Relaxed structures: AlN

In AlN, every Al atom was replaced by Ga or In. Each began in the structure of AlN, and the atoms and the lattice relaxed within its symmetry.

AlN (R3m), relaxed in r2SCAN+D3(BJ):
{"group": "R3m", "cell": {"a": 3.086, "c": 37.554}, "sites": [["Al", "3a", 0, 0, 0.267], ["Al", "3a", 0, 0, 0.4671], ["Al", "3a", 0, 0, 0.7335], ["Al", "3a", 0, 0, 0.8667], ["Al", "3a", 0, 0, 0], ["N", "3a", 0, 0, 0.0504], ["N", "3a", 0, 0, 0.3171], ["N", "3a", 0, 0, 0.5172], ["N", "3a", 0, 0, 0.7839], ["N", "3a", 0, 0, 0.9172]]}

GaN (R3m), relaxed in r2SCAN+D3(BJ):
{"group": "R3m", "cell": {"a": 3.172, "c": 38.81}, "sites": [["Ga", "3a", 0, 0, 0.0003], ["Ga", "3a", 0, 0, 0.267], ["Ga", "3a", 0, 0, 0.467], ["Ga", "3a", 0, 0, 0.7336], ["Ga", "3a", 0, 0, 0.8669], ["N", "3a", 0, 0, 0.0504], ["N", "3a", 0, 0, 0.3171], ["N", "3a", 0, 0, 0.5171], ["N", "3a", 0, 0, 0.7837], ["N", "3a", 0, 0, 0.917]]}

InN (R3m), relaxed in r2SCAN+D3(BJ):
{"group": "R3m", "cell": {"a": 3.529, "c": 43.019}, "sites": [["In", "3a", 0, 0, 0.0001], ["In", "3a", 0, 0, 0.2669], ["In", "3a", 0, 0, 0.467], ["In", "3a", 0, 0, 0.7336], ["In", "3a", 0, 0, 0.8669], ["N", "3a", 0, 0, 0.0504], ["N", "3a", 0, 0, 0.3171], ["N", "3a", 0, 0, 0.5171], ["N", "3a", 0, 0, 0.7839], ["N", "3a", 0, 0, 0.9171]]}

GaN (R3m), held on the lattice of AlN, relaxed in r2SCAN+D3(BJ):
{"group": "R3m", "cell": {"a": 3.086, "c": 37.555}, "sites": [["Ga", "3a", 0, 0, 0.1331], ["Ga", "3a", 0, 0, 0.2665], ["Ga", "3a", 0, 0, 0.5331], ["Ga", "3a", 0, 0, 0.7331], ["Ga", "3a", 0, 0, 0.9998], ["N", "3a", 0, 0, 0.0829], ["N", "3a", 0, 0, 0.2162], ["N", "3a", 0, 0, 0.4829], ["N", "3a", 0, 0, 0.6829], ["N", "3a", 0, 0, 0.9496]]}
